Computed properties of TiWCo5CuAl4 (Pmmm)

TiWCo5CuAl4 was built from TiRu3Al2 (Cmmm; itself made from RuAl by substitution) by making a 1 + 1 superlattice of Ti and W (010) planes ({110} on the underlying cubic axes), then replacing 83.3% of the Ru by Co in an ordered pattern, then replacing Ru by Cu.

Method
We optimised the atoms and lattice with plane-wave PBEsol in VASP, keeping the symmetry. We then ran r2SCAN (VASP) on the result. For comparison we relaxed it with the machine-learned potential MACE-MPA-0.

Computing times, on virtual CPUs of a shared Intel Xeon server
Method | k-points | One run
PBEsol (VASP) | 11×8×3 | not given
r2SCAN (VASP) | 11×8×3 | not given
MACE-MPA-0 | n/a | 1 s on 1 CPU
PBEsol+DMFT (w2dynamics) | 12×8×4 | 16 min on 16 CPUs
One run is the wall time to compute the 12-atom cell from scratch, at fixed geometry with those k-points, plus any analysis of its bands, orbitals and charges, which differs between methods. DMFT's k-points and times are for primitive cells, which can have fewer atoms, and one run covers its bands and all the iterations of its loop.

The density of states is a broadened average over interpolated bands, and can be 20% or more from the value at the Fermi level itself. The spins were started parallel, and another order may lie lower.

Structure
The crystal is orthorhombic (Pmmm). Its primitive cell in extended XYZ format, in Å:
12
Lattice="2.8317 0 0 0 4.1617 0 0 0 12.2929" pbc="T T T"
Al 0 0 2.115
Al 0 2.081 8.163
Al 0 2.081 4.13
Al 0 0 10.178
W 0 2.081 0
Ti 0 0 6.146
Co 1.416 0 4.161
Co 1.416 2.081 10.202
Co 1.416 2.081 6.146
Co 1.416 2.081 2.091
Co 1.416 0 8.132
Cu 1.416 0 0

Stability
At 0 K, MACE-MPA-0 finds it unstable, with imaginary vibration at the zone centre (down to 34i cm⁻¹).

Properties
Formation energy (eV/atom): PBEsol gives −0.372, MACE-MPA-0 gives −0.363
Spin moment per atom (μB): PBEsol gives 0.13, r2SCAN gives 0.22
Volume per atom (Å³): PBEsol gives 12.07, MACE-MPA-0 gives 12.38
Bulk modulus (GPa): MACE-MPA-0 gives 195
Density of states within 0.4 eV of E_F (states/eV per atom): PBEsol gives 0.64, r2SCAN gives 0.42

It has no band gap in PBEsol, and the states at the Fermi level are mainly Co d. Dynamical mean-field theory (PBEsol+DMFT in w2dynamics; U = 7.3 eV and J = 0.88 eV on Co d; U = 3.7 eV and J = 0.57 eV on Ti d) describes the paramagnet at 600 K. Such results depend on U and J. The paramagnet is a Fermi liquid. It has a mass enhancement of 1.5 and no large unscreened d moment.